Relaxed structures: SiO2

Films of SiO2 with (0001) faces were cut to different thicknesses. Each has the bulk's composition, and bare surfaces. The in-plane lattice was held at the bulk's, and all atoms relaxed.

The (0001) surface of SiO2 (P3221), 5.5 Å film, relaxed in r2SCAN (VASP):
9
Lattice="4.9235 0 0 -2.4618 4.2639 0 0 0 17.9405" pbc="T T F"
O 0.466 1.68 6.712
Si -0.823 1.785 7.498
O 3.072 0.624 7.839
O -1.302 3.109 8.311
Si 2.098 0 8.97
O 1.16 1.155 9.63
O 0.61 3.64 10.101
Si 1.638 2.478 10.443
O 2.928 2.584 11.228

The (0001) surface of SiO2 (P3221), 7.3 Å film, relaxed in r2SCAN (VASP):
12
Lattice="4.9235 0 0 -2.4618 4.2639 0 0 0 19.758" pbc="T T F"
O 0.685 1.77 6.64
Si -0.559 1.922 7.487
O 3.338 0.781 7.908
O -1.023 3.244 8.299
Si 2.279 0.194 8.961
O 1.265 1.317 9.555
O 0.688 3.827 10.203
Si 1.154 2.387 10.797
O 2.625 2.508 11.459
O 0.116 1.763 11.85
Si 3.539 1.445 12.271
O 3.048 0.291 13.118

The (0001) surface of SiO2 (P3221), 9.1 Å film, relaxed in r2SCAN (VASP):
15
Lattice="4.9235 0 0 -2.4618 4.2639 0 0 0 21.5755" pbc="T T F"
O 0.729 1.579 6.682
Si -0.533 1.735 7.502
O 3.366 0.592 7.919
O -1.004 3.066 8.294
Si -0.144 4.256 8.975
O 1.311 1.101 9.606
O 0.713 3.613 10.205
Si 1.283 2.222 10.788
O 2.772 2.424 11.371
O 0.298 1.686 11.97
Si 3.758 2.003 12.601
O 3.157 0.663 13.282
O -1.17 3.211 13.657
Si 1.769 0.406 14.073
O 1.003 1.42 14.894
